Relaxed structures from a DFT study of Be on Ti's site in TiO2 (I41/amd)

They can include metastable forms and reference structures, such as a clean host or a free molecule. Learned potentials proposed many of the starting structures, and made any amorphous part.

A periodic cell (BeO48Ti23, charge +4), relaxed in r2SCAN:
72
Lattice="0 0 9.58 -7.5551 7.5551 0 -9.4438 -1.8888 4.79" pbc="T T T"
Ti -3.946 2.874 1.176
Ti -7.508 6.559 1.206
O -5.705 2.797 1.576
O -9.407 6.599 1.64
O -7.589 2.832 3.166
O -3.811 2.808 3.162
O -11.29 6.63 3.222
O -7.542 6.576 3.189
Ti -9.501 3.074 3.387
Ti -5.624 -0.939 3.604
Ti -9.407 6.715 3.576
O -9.428 1.01 3.715
Ti -5.753 2.826 3.654
O -5.681 0.943 4.048
O -1.823 1.014 4.024
O -13.243 4.731 4.007
O -5.65 4.708 4.007
O -9.445 4.724 4.172
O -9.347 1.585 4.899
O -9.321 -0.988 5.469
O -5.594 -0.943 5.61
O -13.224 2.841 5.607
O -5.71 2.817 5.591
O -9.446 6.737 5.641
Ti -5.614 0.919 6.008
Ti -1.846 1.078 6.038
Ti -13.21 4.735 6.007
Ti -5.725 4.72 5.991
Be -8.922 0.37 6.071
Ti -9.469 5.021 6.099
O -3.748 1.001 6.448
O -11.304 4.636 6.406
O -7.628 4.589 6.379
O -15.092 4.713 6.415
O -11.136 1.376 6.451
O -7.535 0.817 6.574
O -10.093 0.82 7.172
O -1.81 1.05 8.012
O -5.711 4.664 7.976
O -13.213 4.794 7.994
O -9.465 4.798 8.027
O -5.558 0.977 8.08
Ti -7.285 0.903 8.446
Ti -3.637 0.989 8.439
Ti -7.584 4.594 8.379
Ti -15.097 4.714 8.405
Ti -11.353 4.79 8.41
Ti -11.53 1.03 8.512
O -7.571 6.507 8.741
O -7.638 -0.931 8.805
O -7.742 2.742 8.774
O -11.318 2.883 8.826
O -3.772 2.868 8.817
O -11.269 6.674 8.824
O -7.482 4.687 10.343
O -7.571 0.944 10.42
O -11.36 1.032 10.41
O -3.606 1.018 10.435
O -15.137 4.717 10.394
O -11.422 4.798 10.392
Ti -7.54 -0.95 10.793
Ti -7.597 2.807 10.755
Ti -11.445 2.964 10.782
Ti -11.314 6.681 10.81
O -9.488 3.029 11.124
O -9.425 -0.915 11.188
O -5.642 -0.852 11.204
O -13.272 2.856 11.2
O -7.532 -0.944 12.789
O -11.352 2.866 12.784
Ti -9.38 -1.183 13.16
Ti -13.283 2.861 13.186

A periodic cell (BeO48Ti23, charge +4, atomic moments summing to 1.7 μB), relaxed in r2SCAN:
72
Lattice="0 0 9.58 -7.5551 7.5551 0 -9.4438 -1.8888 4.79" pbc="T T T"
Ti -3.999 2.869 1.17
Ti -7.509 6.554 1.21
O -5.733 2.772 1.576
O -9.408 6.592 1.643
O -3.823 2.801 3.157
O -7.594 2.872 3.159
O -11.292 6.642 3.225
O -7.542 6.567 3.192
Ti -9.509 3.08 3.385
Ti -5.63 -0.947 3.61
O -9.394 1.003 3.634
Ti -9.409 6.714 3.576
Ti -5.772 2.825 3.668
O -1.791 1.021 4.009
O -13.232 4.725 4.02
O -5.651 4.705 4.015
O -5.706 0.938 4.061
O -9.458 4.723 4.173
O -9.24 1.57 4.825
O -9.326 -0.975 5.468
O -5.59 -0.947 5.615
O -13.234 2.832 5.619
O -5.71 2.814 5.598
O -9.452 6.742 5.635
Be -8.869 0.39 6.007
Ti -5.602 0.916 6.021
Ti -1.839 1.072 6.046
Ti -13.21 4.73 6.011
Ti -5.732 4.72 5.998
Ti -9.471 5.027 6.099
O -11.301 4.623 6.413
O -7.634 4.586 6.384
O -15.094 4.717 6.418
O -3.744 0.989 6.452
O -11.098 1.474 6.469
O -7.521 0.82 6.59
O -10.084 0.901 7.119
O -1.807 1.059 8.005
O -5.715 4.669 7.982
O -13.211 4.782 7.998
O -9.467 4.795 8.026
O -5.548 0.971 8.098
Ti -3.625 0.987 8.444
Ti -7.585 4.593 8.386
Ti -15.097 4.709 8.406
Ti -11.354 4.787 8.419
Ti -7.274 0.895 8.456
Ti -11.559 1.012 8.537
O -7.625 -0.938 8.809
O -7.748 2.739 8.775
O -11.31 2.872 8.83
O -3.794 2.866 8.819
O -7.585 6.509 8.751
O -11.269 6.671 8.832
O -7.486 4.683 10.347
O -7.592 0.939 10.425
O -11.402 1.024 10.415
O -3.571 1.025 10.44
O -15.139 4.712 10.397
O -11.431 4.795 10.399
Ti -7.535 -0.957 10.799
Ti -7.628 2.802 10.754
Ti -11.457 2.965 10.789
Ti -11.316 6.687 10.813
O -9.502 3.034 11.12
O -9.423 -0.93 11.182
O -5.64 -0.843 11.204
O -13.279 2.862 11.208
O -7.527 -0.977 12.781
O -11.357 2.858 12.783
Ti -9.374 -1.187 13.152
Ti -13.283 2.859 13.192

A periodic cell (BeO96Ti47, charge -2), relaxed in r2SCAN:
144
Lattice="0 -7.5551 9.58 0 7.5551 9.58 -11.3326 -7.5551 0" pbc="T T T"
O -3.771 -2.83 0.788
Ti -11.325 -8.445 1.179
Ti -7.626 -4.728 1.203
O -5.669 -4.726 1.604
O -1.884 -0.927 1.601
O -11.323 -8.459 3.192
O -7.56 -4.695 3.179
O -3.777 -4.719 3.189
O -3.776 -0.953 3.179
Ti -9.437 -8.496 3.596
Ti -9.454 -4.709 3.597
Ti -5.67 -4.723 3.571
Ti -5.663 -0.948 3.589
Ti -1.879 -0.936 3.594
O -9.377 -6.617 4.013
O -5.67 -6.612 3.992
O -5.66 -2.837 3.998
O -1.878 -2.829 3.995
O -1.921 0.947 3.991
O -9.428 -8.498 5.584
O -9.456 -4.716 5.585
O -5.665 -4.725 5.577
O -1.876 -4.723 5.583
O -5.663 -0.948 5.579
O -1.897 -0.935 5.573
O -1.858 2.835 5.57
Ti -9.479 -10.385 6.004
Ti -9.444 -6.612 5.988
Ti -5.656 -6.61 5.987
Ti -9.45 -2.828 5.994
Ti -5.648 -2.84 5.991
Ti -1.849 -2.825 5.995
Ti -1.877 0.968 5.972
O -11.33 -10.352 6.368
O -11.326 -6.616 6.384
O -7.548 -6.608 6.398
O -3.774 -6.608 6.389
O -11.329 -2.807 6.398
O -7.552 -2.845 6.392
O -3.769 -2.836 6.392
O -3.774 0.953 6.39
O -9.441 -10.356 7.979
O -9.435 -6.598 7.977
O -5.661 -6.607 7.972
O -1.891 -6.633 7.971
O -9.44 -2.815 7.978
O -5.66 -2.834 7.972
O -1.885 -2.809 7.977
O -5.661 0.948 7.971
O -1.887 0.969 7.968
O -1.887 4.727 7.97
Ti -7.568 -10.394 8.378
Ti -11.331 -6.613 8.403
Ti -7.552 -6.61 8.383
Ti -3.766 -6.601 8.381
Ti -0.001 -6.512 8.425
Ti -7.549 -2.837 8.378
Ti -3.756 -2.836 8.38
Ti -7.556 0.942 8.378
Ti -3.767 0.95 8.377
Ti -0.004 4.757 8.411
O -11.313 -12.28 8.532
Ti 0.001 -2.897 8.492
O -7.541 -8.499 8.791
O -3.781 -8.501 8.784
O -11.328 -4.698 8.788
O -7.548 -4.721 8.789
O -3.76 -4.72 8.778
O -7.535 -0.949 8.787
O -3.775 -0.937 8.784
O -0.003 -0.913 8.772
O -3.78 2.838 8.789
O -0.009 6.624 8.818
O -11.294 -14.108 10.39
O -11.312 -10.366 10.351
O -7.57 -10.393 10.37
O -11.329 -6.591 10.363
O -7.548 -6.612 10.371
O -3.793 -6.616 10.363
O -11.326 -2.818 10.387
O -7.551 -2.834 10.368
O -3.778 -2.826 10.363
O -7.535 0.937 10.365
O -3.772 0.948 10.368
Ti -11.327 -8.572 10.74
Ti -7.557 -8.505 10.776
Ti -3.771 -8.494 10.774
Ti -11.328 -4.726 10.767
Ti -7.532 -4.723 10.787
Ti -3.691 -4.721 10.786
Ti -7.547 -0.947 10.775
Ti -3.763 -0.945 10.772
Ti -3.789 2.836 10.78
Be -11.021 -12.74 11.146
O -9.456 -12.347 11.175
O -9.434 -8.483 11.184
O -5.665 -8.507 11.184
O -9.438 -4.716 11.191
O -5.67 -4.722 11.195
O -1.908 -4.743 11.181
O -9.432 -0.935 11.187
O -5.657 -0.943 11.184
O -1.887 -0.939 11.18
O -1.89 2.84 11.189
O -11.294 -12.434 12.714
O -11.326 -8.485 12.766
O -7.552 -8.513 12.765
O -11.33 -4.726 12.772
O -7.556 -4.719 12.775
O -3.774 -4.708 12.778
O -7.543 -0.962 12.761
O -3.769 -0.958 12.764
Ti -1.841 -4.723 13.071
Ti -9.453 -8.488 13.166
Ti -9.442 -4.714 13.173
Ti -5.647 -4.723 13.151
Ti -5.654 -0.951 13.17
Ti -1.868 -0.949 13.165
Ti -1.88 2.836 13.174
O -9.476 -10.388 13.575
O -9.435 -6.608 13.58
O -5.662 -6.614 13.574
O -9.448 -2.829 13.581
O -5.666 -2.835 13.58
O -1.833 -2.846 13.556
O -1.89 0.944 13.576
O -1.909 -0.957 15.144
O -9.418 -8.502 15.153
O -9.453 -4.723 15.168
O -5.668 -4.725 15.161
O -5.66 -0.947 15.16
Ti -9.459 -6.613 15.577
Ti -5.665 -6.607 15.566
Ti -1.878 -2.859 15.551
Ti -5.674 -2.843 15.571
Ti -1.868 0.933 15.567
O -11.33 -6.654 15.956
O -7.551 -6.61 15.971
O -7.557 -2.841 15.976
O -3.774 -2.847 15.968
O -9.433 -6.646 17.552
O -5.665 -2.834 17.554
Ti -3.772 -2.829 17.956
O -7.568 -4.725 18.364

A periodic cell (BeO96Ti47), relaxed in r2SCAN:
144
Lattice="0 -7.5551 9.58 0 7.5551 9.58 -11.3326 -7.5551 0" pbc="T T T"
O -3.766 -2.84 0.775
Ti -7.307 -4.719 1.112
Ti -0.024 -0.924 1.189
O -5.588 -4.72 1.545
O -1.912 -1.003 1.62
O -7.613 -4.721 3.003
O -3.781 -4.716 3.174
O -3.797 -0.948 3.186
O -0.01 -0.911 3.196
Ti -9.463 -8.501 3.597
Ti -5.626 -4.717 3.603
Ti -1.9 -0.943 3.595
Ti -9.351 -4.716 3.754
O -9.368 -6.62 4.043
O -5.713 -6.594 3.982
O -5.711 -2.841 3.985
O -1.888 -2.833 4.004
O -1.923 0.943 3.994
O -9.477 -8.513 5.603
O -9.399 -4.716 5.648
O -5.683 -4.718 5.552
O -1.901 -4.72 5.579
O -5.653 -0.944 5.572
O -1.883 -0.942 5.586
O -1.849 2.838 5.567
Ti -9.496 -10.396 6.011
Ti -9.444 -6.652 6.024
Ti -5.667 -6.62 5.991
Ti -9.439 -2.781 6.024
Ti -5.654 -2.816 5.996
Ti -1.864 -2.826 6.001
Ti -1.875 0.952 5.978
O -11.325 -6.598 6.385
O -7.547 -6.634 6.409
O -3.788 -6.596 6.388
O -0.011 -2.871 6.403
O -11.325 -2.828 6.385
O -7.541 -2.802 6.409
O -3.777 -2.839 6.4
O -3.778 0.961 6.383
O -9.467 -10.445 7.996
O -9.431 -6.608 7.992
O -5.663 -6.601 7.975
O -1.903 -6.633 7.962
O -9.43 -2.819 7.99
O -5.657 -2.841 7.98
O -1.891 -2.829 7.985
O -5.666 0.935 7.972
O -1.891 0.944 7.965
O -1.891 4.736 7.964
Ti -7.588 -10.378 8.359
Ti -7.549 -6.612 8.393
Ti -3.773 -6.615 8.385
Ti -0.013 -6.589 8.407
Ti -7.545 -2.828 8.39
Ti -3.763 -2.828 8.391
Ti -7.572 0.938 8.357
Ti -3.773 0.938 8.365
Ti -0.006 0.932 8.394
Ti -0.007 4.735 8.389
Ti -0.022 -2.88 8.512
O -11.311 -8.479 8.751
O -7.552 -8.51 8.8
O -3.789 -8.498 8.787
O -11.314 -4.709 8.769
O -7.54 -4.719 8.793
O -3.753 -4.724 8.805
O -11.301 -0.947 8.77
O -7.545 -0.928 8.798
O -3.783 -0.945 8.79
O -3.753 2.835 8.771
O -0.072 -4.756 8.943
O -0.005 0.974 10.349
O -7.682 -10.426 10.378
O -0.145 -6.675 10.354
O -7.545 -6.616 10.379
O -3.772 -6.619 10.376
O -7.548 -2.821 10.378
O -3.75 -2.83 10.385
O -0.085 -2.728 10.36
O -7.681 0.987 10.373
O -3.764 0.953 10.355
O -0.012 4.718 10.358
Be -0.371 -5.077 10.544
Ti -11.28 -4.722 10.748
Ti -3.651 2.835 10.736
Ti -7.581 -8.507 10.786
Ti -3.785 -8.51 10.779
Ti -7.521 -4.719 10.772
Ti -3.714 -4.727 10.771
Ti -0.013 -0.971 10.764
Ti -7.583 -0.931 10.784
Ti -3.778 -0.933 10.781
O -5.683 -8.551 11.176
O -9.452 -8.471 11.199
O -1.824 -4.777 11.22
O -9.422 -4.713 11.184
O -5.643 -4.723 11.184
O -9.462 -0.946 11.192
O -5.684 -0.894 11.172
O -1.907 -0.881 11.199
O -1.855 2.837 11.19
O -10.521 -12.29 11.733
O -7.561 -8.471 12.764
O -11.322 -4.72 12.767
O -7.548 -4.714 12.762
O -3.776 -4.703 12.766
O -7.567 -0.96 12.761
O -0.005 -0.96 12.789
O -3.798 -0.935 12.765
O -11.268 -12.255 12.996
Ti -1.948 -4.716 13.14
Ti -9.463 -8.486 13.176
Ti -5.68 -8.492 13.164
Ti -9.446 -4.71 13.173
Ti -5.688 -4.713 13.167
Ti -5.677 -0.944 13.159
Ti -1.89 -0.943 13.168
Ti -1.862 2.838 13.196
O -9.358 -10.37 13.619
O -9.441 -6.602 13.583
O -5.663 -6.603 13.575
O -9.453 -2.828 13.585
O -5.674 -2.828 13.576
O -1.924 -2.824 13.571
O -1.897 0.952 13.578
O -9.47 -8.477 15.181
O -9.429 -4.716 15.157
O -5.686 -4.715 15.161
O -5.66 -0.937 15.15
O -1.888 -0.941 15.161
Ti -9.467 -6.592 15.572
Ti -5.665 -6.603 15.568
Ti -5.679 -2.828 15.575
Ti -1.881 -2.835 15.557
Ti -1.89 0.939 15.566
O -7.561 -6.625 15.972
O -7.574 -2.808 15.982
O -3.782 -2.841 15.962
O -0.009 0.982 15.971
O -9.455 -6.566 17.557
O -5.67 -2.82 17.554
Ti -3.781 -2.824 17.944
O -7.478 -4.72 18.324

A periodic cell (BeO96Ti47, charge +2), relaxed in r2SCAN:
144
Lattice="0 -7.5551 9.58 0 7.5551 9.58 -11.3326 -7.5551 0" pbc="T T T"
O -3.718 -2.832 0.803
Ti -7.578 -4.714 1.213
O -5.66 -4.697 1.618
O -1.845 -0.805 1.597
O -11.33 -8.602 3.227
O -7.543 -4.755 3.215
O -3.769 -4.727 3.195
O -3.75 -0.964 3.177
Ti -9.433 -8.512 3.632
Ti -9.394 -4.743 3.626
Ti -5.647 -4.722 3.597
Ti -5.646 -0.952 3.595
Ti -1.893 -0.941 3.615
O -9.504 -6.611 4.013
O -5.674 -6.623 3.99
O -5.658 -2.833 4.007
O -1.886 -2.844 4.007
O -1.811 0.946 3.997
O -1.855 2.832 5.545
O -9.477 -8.514 5.601
O -9.477 -4.719 5.607
O -5.694 -4.724 5.585
O -1.898 -4.739 5.587
O -5.676 -0.94 5.579
O -1.899 -0.948 5.587
Ti -9.485 -10.415 6.017
Ti -9.475 -6.616 5.998
Ti -5.737 -6.618 5.959
Ti -9.441 -2.829 5.993
Ti -5.677 -2.838 5.992
Ti -1.894 -2.846 5.996
Ti -5.656 0.943 5.979
Ti -1.907 0.939 5.986
O -3.838 -6.626 6.347
O -7.597 -6.612 6.388
O -0.02 -2.884 6.441
O -7.569 -2.836 6.411
O -3.784 -2.838 6.396
O -0.022 0.938 6.409
O -3.781 0.962 6.391
O -0.017 4.745 6.42
O -1.949 -6.716 7.914
O -9.493 -10.501 8.018
O -9.473 -6.614 7.986
O -5.705 -6.633 7.957
O -9.473 -2.793 7.998
O -5.682 -2.824 7.987
O -1.893 -2.845 7.996
O -5.679 0.948 7.97
O -1.903 0.951 7.979
O -1.893 4.755 7.987
Ti -7.577 -10.398 8.395
Ti -7.581 -6.617 8.391
Ti -3.834 -6.649 8.357
Ti -7.563 -2.826 8.393
Ti -3.786 -2.827 8.376
Ti -3.798 0.946 8.394
Ti -7.561 0.958 8.395
Ti -0.025 0.964 8.369
Ti -0.016 4.689 8.355
Ti -0.029 -2.755 8.471
O -3.781 -4.743 8.732
O -7.605 -8.507 8.788
O -3.812 -8.523 8.781
O -7.584 -4.717 8.789
O -0.023 -0.961 8.785
O -7.593 -0.93 8.792
O -3.786 -0.942 8.783
O -3.789 2.831 8.799
O -0.015 2.84 8.797
O -0.36 -4.928 9.008
O -0.005 6.709 8.958
O -3.854 -6.634 10.323
O -11.249 -10.397 10.402
O -7.545 -10.382 10.379
O -11.327 -6.647 10.363
O -7.539 -6.611 10.365
O -0.55 -5.327 10.386
O -7.611 -2.824 10.382
O -3.76 -2.848 10.351
O -3.788 0.938 10.375
O -7.544 0.953 10.377
O -0.002 4.646 10.417
Ti -3.882 -4.747 10.688
Ti -11.32 -8.53 10.847
Ti -7.534 -8.502 10.777
Ti -3.767 -8.505 10.771
Ti -7.588 -4.721 10.769
Ti -3.791 -0.953 10.77
Ti -7.574 -0.929 10.777
Ti -0.014 2.717 10.83
Ti -3.793 2.83 10.786
Ti -11.331 -1.195 10.876
O -1.822 -4.911 11.02
O -5.675 -4.712 11.147
O -9.416 -12.223 11.221
Be -10.89 -11.699 11.213
O -9.424 -8.487 11.209
O -5.647 -8.52 11.185
O -9.443 -4.754 11.199
O -5.684 -0.965 11.173
O -1.886 -0.968 11.181
O -9.489 -0.815 11.19
O -1.882 2.799 11.195
O -3.662 -4.717 12.617
O -11.303 -12.06 12.733
O -11.324 -8.526 12.782
O -7.527 -8.474 12.773
O -11.319 -4.754 12.781
O -7.513 -4.725 12.762
O -7.574 -0.962 12.764
O -3.791 -0.941 12.752
Ti -9.402 -8.513 13.182
Ti -9.405 -4.722 13.181
Ti -5.607 -4.721 13.154
Ti -1.775 -4.721 13.175
Ti -5.67 -0.958 13.164
Ti -1.909 -0.965 13.162
Ti -1.886 2.833 13.181
O -9.371 -10.375 13.605
O -9.411 -6.613 13.588
O -5.59 -6.603 13.564
O -9.429 -2.847 13.589
O -5.62 -2.848 13.567
O -1.935 -2.834 13.577
O -1.908 0.93 13.559
O -5.673 -4.725 15.135
O -5.714 -0.964 15.149
O -1.925 -0.962 15.148
O -9.447 -8.495 15.181
O -9.463 -4.729 15.163
Ti -9.394 -6.614 15.545
Ti -2.01 0.928 15.514
Ti -5.702 -2.84 15.572
Ti -1.928 -2.829 15.564
O -0.027 0.883 15.921
O -7.558 -6.61 15.977
O -3.794 -2.864 15.983
O -7.588 -2.845 15.995
O -9.49 -6.527 17.563
O -5.686 -2.841 17.557
Ti -0.053 0.833 17.746
Ti -3.804 -2.846 17.966
O -7.547 -4.724 18.385

A periodic cell (BeO96Ti47, charge +4, atomic moments summing to 1.7 μB), relaxed in r2SCAN:
144
Lattice="0 -7.5551 9.58 0 7.5551 9.58 -11.3326 -7.5551 0" pbc="T T T"
O -3.788 -2.813 0.806
Ti -11.313 -8.462 1.219
Ti -7.514 -4.735 1.187
O -5.658 -4.742 1.626
O -1.879 -0.902 1.593
O -3.741 -4.707 3.189
O -3.78 -0.869 3.177
O 0.001 -0.917 3.163
O -7.448 -4.665 3.271
Ti -9.428 -8.448 3.579
Ti -1.899 -0.905 3.561
Ti -9.166 -4.699 3.673
Ti -5.536 -4.71 3.655
O -5.616 -6.598 4.017
O -9.587 -6.542 4
O -5.608 -2.807 4.01
O -1.916 -2.796 3.975
O -1.816 1.003 4.002
O -9.374 -8.452 5.551
O -9.399 -4.712 5.638
O -5.651 -4.707 5.605
O -1.865 -4.686 5.584
O -5.702 -0.925 5.584
O -1.972 -0.904 5.557
O -2.055 2.84 5.64
Ti -9.363 -10.35 5.91
Ti -1.984 -2.797 5.921
Ti -9.454 -6.597 6.009
Ti -5.682 -6.602 6.007
Ti -9.468 -2.826 6.014
Ti -5.712 -2.806 5.984
Ti -5.688 0.938 5.998
Ti -1.935 0.921 6.034
O -0.011 -2.615 6.251
O -7.569 -6.582 6.41
O -3.784 -6.596 6.408
O -7.574 -2.826 6.388
O -3.801 -2.804 6.392
O -3.807 0.935 6.423
O -0.03 0.96 6.429
O -0.027 4.681 6.405
O -9.457 -10.341 7.912
O -1.885 -2.837 7.943
O -9.478 -6.666 7.992
O -5.678 -6.622 7.999
O -1.88 -6.537 7.973
O -9.465 -2.831 7.979
O -5.682 -2.813 7.981
O -1.903 0.903 8.001
O -5.693 0.951 7.995
O -1.915 4.697 8.002
Ti -0.011 -2.6 8.075
O -11.311 -12.207 8.404
Ti -7.566 -10.388 8.386
Ti -7.557 -6.631 8.389
Ti -3.772 -6.608 8.374
Ti -7.566 -2.825 8.386
Ti -3.802 -2.818 8.372
Ti -7.578 0.935 8.384
Ti -3.814 0.935 8.408
Ti -0.012 0.971 8.371
Ti -0.019 4.652 8.353
O -0.061 6.54 8.743
O -7.564 -8.517 8.795
O -3.79 -8.477 8.8
O -7.599 -4.731 8.78
O -3.862 -4.711 8.769
O -3.796 -0.955 8.808
O -7.585 -0.938 8.785
O -3.803 2.831 8.807
O -0.018 2.81 8.81
O -0.024 -0.975 8.958
O -11.141 -11.635 9.6
O -11.223 -14.151 10.222
O -7.563 -10.407 10.38
O -7.658 -6.63 10.378
O -3.665 -6.556 10.388
O -3.753 -2.863 10.377
O -11.32 -2.793 10.368
O -7.573 -2.831 10.363
O -7.546 0.946 10.376
O -3.717 0.93 10.396
O -0.017 1.03 10.442
Ti -7.684 -4.728 10.726
Ti -4.04 -4.718 10.71
Be -10.763 -12.807 10.792
Ti -7.575 -8.517 10.78
Ti -3.785 -8.477 10.778
Ti -3.761 -0.959 10.791
Ti -7.536 -0.948 10.773
Ti -3.783 2.837 10.759
Ti -0.043 2.959 10.828
Ti -0.007 -0.679 10.892
O -5.763 -4.76 11.134
O -9.503 -8.642 11.185
O -5.681 -8.449 11.174
O -9.487 -4.694 11.196
O -1.681 -4.257 11.25
O -1.842 -1.096 11.199
O -5.647 -0.967 11.185
O -9.435 -0.921 11.176
O -1.895 2.878 11.191
O -9.427 -12.361 11.374
O -0.647 -4.778 11.924
O -3.841 -4.745 12.701
O -7.577 -8.547 12.762
O -7.587 -4.699 12.759
O -3.756 -0.957 12.773
O -7.549 -0.86 12.765
O -0.006 -0.825 12.826
O -0.009 2.872 12.786
Ti -9.441 -8.526 13.192
Ti -5.674 -8.481 13.165
Ti -9.461 -4.716 13.199
Ti -5.777 -4.713 13.23
Ti -1.899 -0.953 13.209
Ti -5.664 -0.919 13.178
Ti -1.873 2.842 13.186
Ti -2.138 -4.704 13.349
O -9.424 -2.796 13.547
O -9.602 -10.426 13.579
O -9.416 -6.604 13.567
O -5.71 -6.6 13.583
O -1.787 -2.852 13.626
O -5.666 -2.82 13.572
O -1.913 0.955 13.581
O -9.425 -8.506 15.155
O -9.504 -4.695 15.156
O -5.664 -4.711 15.15
O -5.69 -0.931 15.166
O -1.93 -0.934 15.184
Ti -9.441 -6.602 15.541
Ti -5.655 -2.803 15.563
Ti -1.92 -2.777 15.626
Ti -1.91 0.986 15.554
O -0.011 0.896 15.925
O -7.572 -6.571 15.978
O -7.545 -2.848 15.956
O -3.798 -2.788 15.993
O -9.471 -6.601 17.537
O -5.688 -2.852 17.564
Ti -0.009 0.725 17.88
Ti -3.814 -2.823 17.991
O -7.627 -4.722 18.402

A periodic cell (BeO96Ti47, charge -1, atomic moments summing to 0.8 μB), relaxed in r2SCAN:
144
Lattice="0 -7.5551 9.58 0 7.5551 9.58 -11.3326 -7.5551 0" pbc="T T T"
O -3.76 -2.829 0.792
Ti -11.327 -8.373 1.188
Ti -7.533 -4.724 1.16
O -5.676 -4.715 1.58
O -1.889 -0.905 1.604
O -7.619 -4.723 3.107
O -3.802 -4.723 3.184
O -3.781 -0.948 3.18
O 0 -0.936 3.196
Ti -9.45 -8.509 3.592
Ti -9.511 -4.725 3.634
Ti -5.699 -4.721 3.573
Ti -1.88 -0.943 3.592
O -9.437 -6.617 3.995
O -5.704 -6.603 3.988
O -5.701 -2.838 3.989
O -1.895 -2.833 3.996
O -1.871 0.947 3.995
O -9.446 -8.503 5.585
O -9.477 -4.723 5.57
O -5.693 -4.721 5.563
O -1.895 -4.721 5.583
O -5.667 -0.946 5.574
O -1.897 -0.942 5.576
O -1.851 2.831 5.57
Ti -9.47 -10.396 5.996
Ti -9.465 -6.63 5.998
Ti -5.674 -6.608 5.987
Ti -9.464 -2.812 5.995
Ti -5.671 -2.833 5.987
Ti -1.883 -2.828 5.995
Ti -1.869 0.956 5.981
O -7.567 -6.609 6.398
O -3.787 -6.599 6.386
O -7.567 -2.839 6.4
O -3.788 -2.842 6.388
O -0.005 -2.84 6.395
O 0.001 0.922 6.407
O -3.769 0.954 6.394
O 0 4.739 6.404
O -9.447 -10.404 7.975
O -9.45 -6.628 7.986
O -5.672 -6.599 7.969
O -1.9 -6.641 7.973
O -9.45 -2.814 7.986
O -5.671 -2.84 7.971
O -1.898 -2.796 7.972
O -5.662 0.939 7.971
O -1.884 0.94 7.984
O -1.885 4.73 7.983
Ti -7.563 -10.388 8.36
Ti -7.56 -6.611 8.384
Ti -3.777 -6.601 8.381
Ti -0.005 -6.53 8.435
Ti -0.008 -2.911 8.437
Ti -7.564 -2.836 8.382
Ti -3.779 -2.834 8.383
Ti -7.56 0.943 8.359
Ti -3.772 0.947 8.381
Ti -0.008 4.746 8.446
Ti -0.008 0.921 8.451
O -0.075 -4.72 8.728
O -7.537 -8.504 8.792
O -3.789 -8.497 8.788
O -11.326 -4.72 8.794
O -7.558 -4.723 8.791
O -3.745 -4.718 8.779
O -0.002 -0.976 8.828
O -7.54 -0.94 8.791
O -3.79 -0.939 8.789
O -3.78 2.837 8.791
O -0.007 6.647 8.824
O -11.284 -14.08 10.417
O -11.293 -10.476 10.421
O -7.649 -10.4 10.372
O -7.553 -6.615 10.372
O -3.788 -6.609 10.365
O -7.555 -2.83 10.373
O -3.777 -2.83 10.368
O -3.766 0.949 10.372
O -0.002 0.939 10.386
O -7.639 0.956 10.374
O -0.004 4.732 10.382
Ti -11.328 -8.63 10.771
Ti -7.563 -8.5 10.779
Ti -3.77 -8.491 10.777
Ti -11.314 -4.722 10.777
Ti -7.511 -4.723 10.786
Ti -3.643 -4.72 10.783
Be -0.061 -4.724 10.794
Ti -7.563 -0.95 10.778
Ti -3.772 -0.944 10.776
Ti -3.755 2.839 10.777
O -9.567 -12.279 10.984
O -1.813 -4.731 11.137
O -9.445 -8.495 11.193
O -5.675 -8.533 11.178
O -9.431 -4.72 11.192
O -5.648 -4.718 11.18
O -1.888 -0.972 11.184
O -9.443 -0.949 11.191
O -5.672 -0.919 11.177
O -1.891 2.834 11.194
O -11.294 -12.267 12.739
O -3.733 -4.722 12.738
O -7.556 -8.476 12.765
O -7.538 -4.727 12.77
O -7.555 -0.963 12.765
O 0 -0.964 12.779
O -3.781 -0.931 12.762
O 0 2.836 12.776
Ti -5.626 -4.719 13.135
Ti -1.799 -4.725 13.112
Ti -9.452 -8.491 13.175
Ti -5.668 -8.498 13.167
Ti -9.435 -4.721 13.162
Ti -5.667 -0.944 13.168
Ti -1.882 -0.949 13.174
Ti -1.888 2.831 13.179
O -9.424 -10.38 13.581
O -9.452 -6.607 13.584
O -5.642 -6.607 13.573
O -9.446 -2.837 13.582
O -5.646 -2.835 13.572
O -1.885 -2.837 13.577
O -1.888 0.943 13.577
O -9.45 -8.493 15.168
O -9.437 -4.721 15.165
O -5.661 -4.721 15.157
O -5.665 -0.942 15.153
O -1.893 -0.947 15.158
Ti -9.468 -6.6 15.577
Ti -5.656 -6.602 15.563
Ti -5.66 -2.842 15.565
Ti -1.873 -2.849 15.56
Ti -1.883 0.937 15.576
O -7.555 -6.618 15.971
O -7.555 -2.827 15.971
O -3.77 -2.84 15.974
O -0.004 0.953 15.979
O -9.444 -6.59 17.558
O -5.663 -2.823 17.552
Ti -3.772 -2.824 17.96
O -7.497 -4.721 18.337
